Relaxed structures: La4Ge3

One point defect at a time was put into La4Ge3: Ge interstitial; La interstitial; H interstitial. The perfect cell has 28 atoms. Its lattice was held, and the atoms relaxed.

A neutral Ge interstitial in La4Ge3 (I-43d), 28-atom cell, relaxed in r2SCAN:
29
Lattice="0 9.3963 0 0 0 9.3963 9.3963 0 0" pbc="T T T"
La 3.938 5.467 0.537
La 5.228 8.781 0.735
Ge 4.424 2.581 0.999
La 1.199 1.943 1.501
La 7.424 3.027 1.757
Ge 8.165 0.043 2.29
Ge 1.039 4.842 2.298
Ge 3.578 0.916 2.61
La 7.664 6.422 2.922
La 1.779 7.827 2.886
Ge 4.717 6.954 3.569
La 3.999 3.991 4.023
La 5.744 0.394 4.338
Ge 2.395 1.299 4.714
Ge 6.985 3.472 4.7
La 8.853 0.671 5.302
La 0.552 4.157 5.254
Ge 9.301 7.1 5.807
La 6.339 6.373 6.419
La 2.912 7.659 6.368
Ge 3.456 4.726 6.986
Ge 5.853 9.356 7.237
La 2.948 1.764 7.65
La 6.375 2.949 7.671
Ge 9.352 2.382 8.012
La 0.525 5.368 8.717
La 8.689 8.778 8.698
Ge 2.254 8.171 9.265
Ge 6.958 5.835 9.378

A neutral Ge interstitial in La4Ge3 (I-43d), 28-atom cell, relaxed in PBEsol:
29
Lattice="0 9.2224 0 0 0 9.2224 9.2224 0 0" pbc="T T T"
La 3.836 5.367 0.582
La 5.253 8.55 0.684
Ge 4.395 2.482 1.041
La 1.129 1.901 1.451
La 7.362 2.999 1.686
Ge 0.999 4.742 2.245
Ge 8.013 0.022 2.252
Ge 3.435 0.712 2.474
La 7.491 6.272 2.918
La 1.623 7.632 2.904
Ge 4.592 6.864 3.496
La 3.862 3.922 3.918
La 5.624 0.515 4.206
Ge 2.349 1.247 4.622
Ge 6.838 3.462 4.614
La 8.638 0.674 5.234
La 0.569 4.037 5.182
Ge 9.17 6.956 5.719
La 2.926 7.582 6.25
La 6.218 6.251 6.254
Ge 3.391 4.646 6.873
Ge 5.788 9.195 7.056
La 2.934 1.713 7.543
La 6.231 2.945 7.561
Ge 9.179 2.362 7.857
La 0.541 5.318 8.513
La 8.55 8.6 8.518
Ge 2.252 8.081 9.144
Ge 6.816 5.731 9.206

A neutral La interstitial in La4Ge3 (I-43d), 28-atom cell, relaxed in r2SCAN:
{"group": "P-4", "cell": {"a": 9.396, "c": 9.396}, "sites": [["Ge", "1b", 0, 0, 0.5], ["Ge", "1c", 0.5, 0.5, 0], ["Ge", "2g", 0, 0.5, 0.7153], ["Ge", "4h", 0.1334, 0.2604, 0.1148], ["Ge", "4h", 0.2512, 0.6208, 0.3711], ["La", "1a", 0, 0, 0], ["La", "4h", 0.0655, 0.3152, 0.4246], ["La", "4h", 0.0767, 0.2088, 0.7774], ["La", "4h", 0.1858, 0.5734, 0.0512], ["La", "4h", 0.3187, 0.5669, 0.6859]]}

A neutral La interstitial in La4Ge3 (I-43d), 28-atom cell, relaxed in PBEsol:
{"group": "P-4", "cell": {"a": 9.222, "c": 9.222}, "sites": [["Ge", "1b", 0, 0, 0.5], ["Ge", "1c", 0.5, 0.5, 0], ["Ge", "2g", 0, 0.5, 0.7188], ["Ge", "4h", 0.1326, 0.261, 0.1162], ["Ge", "4h", 0.2503, 0.6188, 0.3721], ["La", "1a", 0, 0, 0], ["La", "4h", 0.0695, 0.3171, 0.4286], ["La", "4h", 0.0806, 0.2055, 0.7765], ["La", "4h", 0.1815, 0.5754, 0.0477], ["La", "4h", 0.3218, 0.5687, 0.6893]]}

A neutral H interstitial in La4Ge3 (I-43d), 28-atom cell, relaxed in r2SCAN:
{"group": "P-4", "cell": {"a": 9.396, "c": 9.396}, "sites": [["Ge", "1b", 0, 0, 0.5], ["Ge", "1c", 0.5, 0.5, 0], ["Ge", "2g", 0, 0.5, 0.7553], ["Ge", "4h", 0.1304, 0.2585, 0.1321], ["Ge", "4h", 0.2502, 0.6269, 0.3769], ["H", "1a", 0, 0, 0], ["La", "4h", 0.0616, 0.1758, 0.8218], ["La", "4h", 0.0646, 0.3158, 0.4465], ["La", "4h", 0.1852, 0.5674, 0.0621], ["La", "4h", 0.3145, 0.5664, 0.6923]]}

A neutral H interstitial in La4Ge3 (I-43d), 28-atom cell, relaxed in PBEsol:
{"group": "P-4", "cell": {"a": 9.222, "c": 9.222}, "sites": [["Ge", "1b", 0, 0, 0.5], ["Ge", "1c", 0.5, 0.5, 0], ["Ge", "2g", 0, 0.5, 0.7533], ["Ge", "4h", 0.1287, 0.2578, 0.1307], ["Ge", "4h", 0.2502, 0.6261, 0.3761], ["H", "1a", 0, 0, 0], ["La", "4h", 0.0657, 0.1733, 0.8169], ["La", "4h", 0.0676, 0.3195, 0.4488], ["La", "4h", 0.1817, 0.5703, 0.0578], ["La", "4h", 0.3182, 0.5695, 0.6951]]}
